Crystal record: SnSiO4 (I-4m2)

The starting structure is that of SnO2 (I4_1/amd), with half of the Sn replaced by Si in one ordered arrangement.

VASP relaxed the cell in PBEsol, with PBE PAW potentials (O, Si, Sn_d), a 520 eV cutoff, Gaussian smearing of 0.02 eV. That geometry also served for G0W0@PBE (VASP) and r2SCAN (VASP). A copy was also relaxed with the machine-learned potential SevenNet-0.

Computing times, on virtual CPUs of a shared server
Method | k-points | One run
PBEsol (VASP) | 7×7×7 | not given
r2SCAN (VASP) | 7×7×7 | not given
HSE06@PBE (GPAW) | 4×4×4 | 2.5 min on 2 CPUs
G0W0@PBE (VASP) | 3×3×3 | not given
SevenNet-0 | n/a | under 1 s on 1 CPU
One run is the wall time to compute the 6-atom cell from scratch, at fixed geometry with those k-points, plus any analysis of its bands, orbitals and charges, which differs between methods.

A machine-learned potential finds that this structure, once disturbed, distorts and gains at least 42 meV per atom. The G0W0@PBE k-mesh misses a band edge, which was reached by a step of 0.22 eV along the PBEsol bands. In r2SCAN, the valence edge lies off the points of symmetry and was only roughly located, which at times puts the hole mass 10% or more off.

The crystal is tetragonal (I-4m2). Its primitive cell in POSCAR format:
SnSiO4
1.0
0 -3.7559 0
-3.7559 0 0
1.878 -1.878 -4.7686
O Si Sn
4 1 1
Direct
0.7786 0.2214 0.4428
0.9325 0.5675 0.135
0.2214 0.7786 0.5572
0.5675 0.9325 0.865
0.75 0.75 0.5
0 0 0

Si has 6 O at 1.74 to 1.90 Å; Sn has 6 O at 1.99 to 2.11 Å.

Property | Method and value
Band gap (eV) | PBEsol gives 1.98, G0W0@PBE gives 4.06, r2SCAN gives 2.66
Formation energy (eV/atom) | PBEsol gives −2.082, SevenNet-0 gives −1.943
Volume per atom (Å³) | PBEsol gives 11.21, SevenNet-0 gives 11.59
Harmonic-mean electron mass (m_e) | r2SCAN gives 0.322
Harmonic-mean hole mass (m_e) | r2SCAN gives 2.75
Highest TO phonon at Γ (cm⁻¹) | PBEsol gives 847, SevenNet-0 gives 825

In PBEsol the gap is indirect; the valence edge is mainly O p; the conduction edge is mainly Sn s and O s.

At 0 K, PBEsol finds no imaginary vibration at the zone centre, though SevenNet-0 finds it unstable against strain.